Relaxed structures: Sb4Se3Te3

In Sb4Se3Te3, a fraction x of the Se atoms was replaced by S. Every composition used one cell of 20 atoms with 6 of these sites, and the atoms and the lattice relaxed.

Sb4Se3Te3 (Cm), relaxed in rev-vdW-DF2 (VASP):
{"group": "Cm", "cell": {"a": 7.262, "b": 4.188, "c": 19.696, "beta": 97.07}, "sites": [["Sb", "2a", 0.2001, 0, 0.5995], ["Sb", "2a", 0.2033, 0.5, 0.112], ["Sb", "2a", 0.297, 0.5, 0.3902], ["Sb", "2a", 0.3009, 0, 0.9028], ["Se", "2a", 0.1044, 0, 0.3136], ["Se", "2a", 0.393, 0.5, 0.6772], ["Se", "2a", 0.3961, 0, 0.1885], ["Te", "2a", 0.0026, 0, 0.0083], ["Te", "2a", 0.1037, 0.5, 0.812], ["Te", "2a", 0.4989, 0, 0.4959]]}

Sb4SeS2Te3 (Cm), relaxed in rev-vdW-DF2 (VASP):
{"group": "Cm", "cell": {"a": 7.171, "b": 4.138, "c": 19.488, "beta": 97.09}, "sites": [["S", "2a", 0.3924, 0.5, 0.6733], ["S", "2a", 0.3946, 0, 0.1844], ["Sb", "2a", 0.202, 0, 0.6038], ["Sb", "2a", 0.2035, 0.5, 0.1162], ["Sb", "2a", 0.2974, 0.5, 0.3894], ["Sb", "2a", 0.3004, 0, 0.9023], ["Se", "2a", 0.1038, 0, 0.3109], ["Te", "2a", 0.0002, 0.5, 0.4987], ["Te", "2a", 0.0031, 0, 0.0112], ["Te", "2a", 0.1026, 0.5, 0.8097]]}

Sb4S3Te3 (Cm), relaxed in rev-vdW-DF2 (VASP):
{"group": "Cm", "cell": {"a": 7.129, "b": 4.112, "c": 19.427, "beta": 97.06}, "sites": [["S", "2a", 0.1051, 0, 0.3159], ["S", "2a", 0.3918, 0.5, 0.6715], ["S", "2a", 0.3961, 0, 0.1877], ["Sb", "2a", 0.1998, 0, 0.6007], ["Sb", "2a", 0.2052, 0.5, 0.1193], ["Sb", "2a", 0.2945, 0.5, 0.3844], ["Sb", "2a", 0.3017, 0, 0.9037], ["Te", "2a", 0.0042, 0, 0.0127], ["Te", "2a", 0.1034, 0.5, 0.8101], ["Te", "2a", 0.4983, 0, 0.494]]}
